Hexagonal FePt2Ni from first principles

This crystal was modelled from FeCo2Ni (P-6m2; itself made from Co by substitution) by replacing Co by Pt.

Method
VASP relaxed the cell in PBEsol, with PBE PAW potentials (Fe, Ni, Pt), a 450 eV cutoff, Gaussian smearing of 0.1 eV. A copy was also relaxed with the machine-learned potential SevenNet-l3i5.

Computing times, on virtual CPUs of a shared server
Method | k-points | One run
PBEsol (VASP) | 18×18×5 | 2.6 min on 2 CPUs
r2SCAN (VASP) | 18×18×5 | 11 min on 4 CPUs
SevenNet-l3i5 | n/a | 1.1 s on 1 CPU
One run is the wall time to compute the 4-atom cell from scratch, at fixed geometry with those k-points, plus any analysis of its bands, orbitals and charges, which differs between methods.

The plasma energy is the unscreened one, from the bands' slopes on the Fermi surface, which was sampled on a fine grid of its own, and not on the k-mesh. It is not the plasmon's energy, which is shifted by transitions between bands. Among metals that have been measured, Drude fits to optical data mostly come within 10% of such values for simple and noble metals. They are up to about 40% lower for transition metals and their compounds, and lower still for strongly correlated ones. The mean over directions is a root mean square, and can be far from the value in any one direction: here the values in the basal plane and along c differ by a factor of up to 2.0. Spin-orbit coupling can matter with Pt: in tests on metals with 5d elements, it lowered the plasma energy by 5% typically and 17% at most. Bulk FePt2Ni was computed with parallel spins. At its relaxed geometry under PBEsol, the lower of two antiparallel starts ends about 25 meV per magnetic atom higher, and no other order was tried.

Structure
The crystal is hexagonal (P-6m2). Its primitive cell in extended XYZ format, in Å:
4
Lattice="2.6852 0 0 -1.3426 2.3255 0 0 0 8.493" pbc="T T T"
Fe 0 0 4.247
Pt 0 1.55 2.126
Pt 0 1.55 6.367
Ni 0 0 0

Properties
Formation energy (eV/atom): PBEsol gives −0.079, SevenNet-l3i5 gives −0.016
Spin moment per atom (μB): PBEsol gives 1.03
Volume per atom (Å³): PBEsol gives 13.26, SevenNet-l3i5 gives 13.57
Drude plasma energy (mean over directions), in eV: PBEsol gives 5.76

It has no band gap in PBEsol, and the states at the Fermi level are mainly Ni d and Pt d.

Experiment
A sample of this composition has been made, with a cell that fits P4/mmm (quoted by Stevens et al., 1978).

Stability
At 0 K, SevenNet-l3i5 finds it unstable, with imaginary vibration in a supercell of 64 atoms (down to 146i cm⁻¹).